Relaxed structures: Y3PdNiCuAl3

One point defect at a time was put into Y3PdNiCuAl3: Ni-on-Al antisite; Pd-on-Al antisite. The perfect cell has 27 atoms. Its lattice was held, and the atoms relaxed.

Y3PdNiCuAl3 (P3), relaxed in r2SCAN:
{"group": "P3", "cell": {"a": 7.085, "c": 3.936}, "sites": [["Al", "3d", 0.2272, 0.2268, 0.5002], ["Cu", "1c", "2/3", "1/3", 0.4998], ["Ni", "1a", 0, 0, 0.0001], ["Pd", "1b", "1/3", "2/3", 0.4997], ["Y", "3d", 0.4111, 0.0015, 0.9999]]}

A neutral Ni-on-Al antisite in Y3PdNiCuAl3 (P3), 27-atom cell, relaxed in r2SCAN:
27
Lattice="-3.5423 6.1355 3.936 -3.5423 -6.1355 3.936 7.0846 0 3.936" pbc="T T T"
Al 0.811 -1.399 1.964
Al -1.612 0.006 1.958
Al 0.807 1.397 1.954
Ni -0.017 0.04 3.927
Y -1.464 2.517 3.926
Ni -3.537 6.124 3.937
Y -1.375 -2.491 3.996
Y 2.849 -0.034 3.996
Cu 0.01 -4.164 5.926
Pd 3.621 -2.084 5.926
Pd -3.542 -2.039 5.886
Ni 0.723 -1.328 5.905
Al -1.598 0.006 5.897
Al 0.801 1.384 5.898
Cu -3.541 2.03 5.899
Cu 3.532 2.048 5.887
Pd 0.01 4.084 5.899
Y 2.07 -3.603 7.841
Y -1.383 -2.491 7.811
Y 2.857 -0.024 7.815
Y -4.155 -0.005 7.873
Ni -0.029 0.052 7.881
Y -1.479 2.542 7.914
Y 2.095 3.595 7.872
Al 0.806 -1.401 9.835
Al -1.62 -0.014 9.858
Al 0.82 1.389 9.862

A neutral Ni-on-Al antisite in Y3PdNiCuAl3 (P3), 27-atom cell, relaxed in PBEsol:
27
Lattice="-3.5143 6.0869 3.9012 -3.5143 -6.0869 3.9012 7.0285 0 3.9012" pbc="T T T"
Al 0.816 -1.408 1.94
Al -1.624 0.008 1.939
Al 0.812 1.409 1.936
Ni -0.015 0.037 3.886
Y -1.449 2.496 3.892
Ni -3.509 6.078 3.903
Y -1.363 -2.47 3.961
Y 2.824 -0.039 3.96
Pd -3.516 -2.022 5.835
Al -1.599 -0.001 5.845
Al 0.805 1.384 5.846
Cu -3.513 2.016 5.845
Cu 3.506 2.031 5.836
Pd 0.009 4.052 5.845
Cu 0.009 -4.124 5.874
Pd 3.589 -2.065 5.875
Ni 0.731 -1.349 5.853
Y -1.372 -2.469 7.744
Y 2.83 -0.03 7.746
Y 2.05 -3.566 7.768
Y -4.12 -0.005 7.803
Ni -0.029 0.051 7.816
Y -1.468 2.528 7.847
Y 2.076 3.566 7.801
Al 0.81 -1.408 9.755
Al -1.63 -0.013 9.773
Al 0.825 1.398 9.776

A neutral Ni-on-Al antisite in Y3PdNiCuAl3 (P3), 27-atom cell, relaxed in r2SCAN+rVV10:
27
Lattice="-3.5027 6.0668 3.9953 -3.5027 -6.0668 3.9953 7.0053 0 3.9953" pbc="T T T"
Al 0.801 -1.386 1.991
Al -1.597 0.006 1.984
Al 0.802 1.383 1.982
Ni -0.021 0.047 3.976
Y -1.446 2.484 3.987
Ni -3.495 6.056 3.997
Y -1.36 -2.456 4.058
Y 2.811 -0.032 4.055
Cu 0.013 -4.102 6.013
Pd 3.571 -2.057 6.013
Pd -3.505 -2.016 5.976
Ni 0.719 -1.332 5.993
Al -1.571 -0.001 5.986
Al 0.795 1.354 5.987
Cu -3.502 2.008 5.99
Cu 3.493 2.028 5.976
Pd 0.009 4.035 5.99
Y -1.366 -2.46 7.926
Y 2.822 -0.024 7.931
Y 2.049 -3.567 7.955
Y -4.108 -0.004 7.994
Ni -0.033 0.062 8.008
Y -1.462 2.512 8.036
Y 2.07 3.556 7.991
Al 0.794 -1.388 9.986
Al -1.603 -0.015 10.009
Al 0.819 1.372 10.012

A neutral Pd-on-Al antisite in Y3PdNiCuAl3 (P3), 27-atom cell, relaxed in r2SCAN:
27
Lattice="-3.5423 6.1355 3.936 -3.5423 -6.1355 3.936 7.0846 0 3.936" pbc="T T T"
Al -1.619 0.003 1.95
Al 0.815 1.402 1.947
Al 0.807 -1.391 1.966
Ni -0.053 0.103 3.895
Y -1.476 2.536 3.92
Ni -3.532 6.118 3.936
Y -1.377 -2.489 3.992
Y 2.846 -0.032 3.992
Cu 0.007 -4.194 5.932
Pd 3.666 -2.098 5.93
Pd -3.539 -2.036 5.878
Pd 0.778 -1.446 5.911
Al -1.606 0.023 5.894
Al 0.789 1.398 5.897
Cu -3.547 2.042 5.906
Cu 3.528 2.042 5.877
Pd -0.001 4.095 5.906
Y -1.405 -2.498 7.828
Y 2.871 -0.013 7.825
Y 2.08 -3.621 7.851
Y -4.152 -0.009 7.867
Ni -0.058 0.101 7.91
Y -1.473 2.533 7.912
Y 2.102 3.591 7.863
Al 0.803 -1.396 9.825
Al -1.625 -0.018 9.866
Al 0.827 1.39 9.868

A neutral Pd-on-Al antisite in Y3PdNiCuAl3 (P3), 27-atom cell, relaxed in PBEsol:
27
Lattice="-3.5143 6.0869 3.9012 -3.5143 -6.0869 3.9012 7.0285 0 3.9012" pbc="T T T"
Al 0.813 -1.401 1.943
Al -1.63 0.006 1.93
Al 0.82 1.415 1.928
Ni -0.048 0.097 3.853
Y -1.46 2.514 3.886
Ni -3.505 6.072 3.902
Y -1.364 -2.469 3.955
Y 2.823 -0.037 3.956
Pd -3.513 -2.019 5.826
Al -1.606 0.012 5.842
Al 0.796 1.395 5.845
Cu 3.502 2.027 5.827
Cu 0.004 -4.153 5.881
Pd 3.631 -2.078 5.878
Pd 0.776 -1.441 5.859
Cu -3.516 2.025 5.85
Pd -0.001 4.058 5.853
Y 2.061 -3.584 7.777
Y -1.393 -2.476 7.76
Y -4.118 -0.009 7.799
Y 2.844 -0.02 7.754
Ni -0.057 0.098 7.848
Y -1.46 2.516 7.845
Y 2.083 3.562 7.794
Al 0.808 -1.404 9.745
Al -1.636 -0.017 9.782
Al 0.834 1.398 9.783

A neutral Pd-on-Al antisite in Y3PdNiCuAl3 (P3), 27-atom cell, relaxed in r2SCAN+rVV10:
27
Lattice="-3.5027 6.0668 3.9953 -3.5027 -6.0668 3.9953 7.0053 0 3.9953" pbc="T T T"
Al 0.796 -1.38 1.995
Al -1.602 0.004 1.977
Al 0.808 1.387 1.976
Ni -0.056 0.11 3.949
Y -1.46 2.507 3.98
Ni -3.489 6.046 3.995
Y -1.36 -2.455 4.057
Y 2.807 -0.032 4.056
Cu 0.007 -4.146 6.022
Pd 3.625 -2.074 6.018
Pd -3.502 -2.014 5.965
Pd 0.769 -1.432 6
Al -1.586 0.02 5.984
Al 0.782 1.377 5.986
Cu -3.507 2.023 5.998
Cu 3.49 2.024 5.963
Pd -0.003 4.047 5.998
Y -1.389 -2.469 7.942
Y 2.838 -0.013 7.939
Y 2.061 -3.587 7.963
Y -4.105 -0.008 7.987
Ni -0.06 0.108 8.034
Y -1.457 2.503 8.036
Y 2.077 3.552 7.98
Al 0.792 -1.384 9.973
Al -1.607 -0.02 10.017
Al 0.827 1.371 10.017
